Relaxed structures: Pb7SnS8

In Pb7SnS8, every S atom was replaced by Se or Te. Each began in the structure of Pb7SnS8, and the atoms and the lattice relaxed within its symmetry.

Pb7SnS8 (P4/mmm), relaxed in PBEsol:
{"group": "P4/mmm", "cell": {"a": 5.887, "c": 11.775}, "sites": [["Pb", "1b", 0, 0, 0.5], ["Pb", "1c", 0.5, 0.5, 0], ["Pb", "1d", 0.5, 0.5, 0.5], ["Pb", "4i", 0, 0.5, 0.2493], ["S", "2e", 0, 0.5, 0.5], ["S", "2f", 0, 0.5, 0], ["S", "2g", 0, 0, 0.2449], ["S", "2h", 0.5, 0.5, 0.2499], ["Sn", "1a", 0, 0, 0]]}

Pb7SnSe8 (P4/mmm), relaxed in PBEsol:
{"group": "P4/mmm", "cell": {"a": 6.085, "c": 12.171}, "sites": [["Pb", "1b", 0, 0, 0.5], ["Pb", "1c", 0.5, 0.5, 0], ["Pb", "1d", 0.5, 0.5, 0.5], ["Pb", "4i", 0, 0.5, 0.2496], ["Se", "2e", 0, 0.5, 0.5], ["Se", "2f", 0, 0.5, 0], ["Se", "2g", 0, 0, 0.2455], ["Se", "2h", 0.5, 0.5, 0.2501], ["Sn", "1a", 0, 0, 0]]}

Pb7SnTe8 (P4/mmm), relaxed in PBEsol:
{"group": "P4/mmm", "cell": {"a": 6.423, "c": 12.847}, "sites": [["Pb", "1b", 0, 0, 0.5], ["Pb", "1c", 0.5, 0.5, 0], ["Pb", "1d", 0.5, 0.5, 0.5], ["Pb", "4i", 0, 0.5, 0.2495], ["Sn", "1a", 0, 0, 0], ["Te", "2e", 0, 0.5, 0.5], ["Te", "2f", 0, 0.5, 0], ["Te", "2g", 0, 0, 0.2464], ["Te", "2h", 0.5, 0.5, 0.2501]]}

Pb7SnSe8 (P4/mmm), held on the lattice of Pb7SnS8, relaxed in r2SCAN:
{"group": "P4/mmm", "cell": {"a": 5.961, "c": 11.921}, "sites": [["Pb", "1b", 0, 0, 0.5], ["Pb", "1c", 0.5, 0.5, 0], ["Pb", "1d", 0.5, 0.5, 0.5], ["Pb", "4i", 0, 0.5, 0.2497], ["Se", "2e", 0, 0.5, 0.5], ["Se", "2f", 0, 0.5, 0], ["Se", "2g", 0, 0, 0.2454], ["Se", "2h", 0.5, 0.5, 0.2501], ["Sn", "1a", 0, 0, 0]]}

Pb7SnSe8 (P4/mmm), held on the lattice of Pb7SnS8, relaxed in PBEsol:
{"group": "P4/mmm", "cell": {"a": 5.887, "c": 11.775}, "sites": [["Pb", "1b", 0, 0, 0.5], ["Pb", "1c", 0.5, 0.5, 0], ["Pb", "1d", 0.5, 0.5, 0.5], ["Pb", "4i", 0, 0.5, 0.2498], ["Se", "2e", 0, 0.5, 0.5], ["Se", "2f", 0, 0.5, 0], ["Se", "2g", 0, 0, 0.2457], ["Se", "2h", 0.5, 0.5, 0.2501], ["Sn", "1a", 0, 0, 0]]}
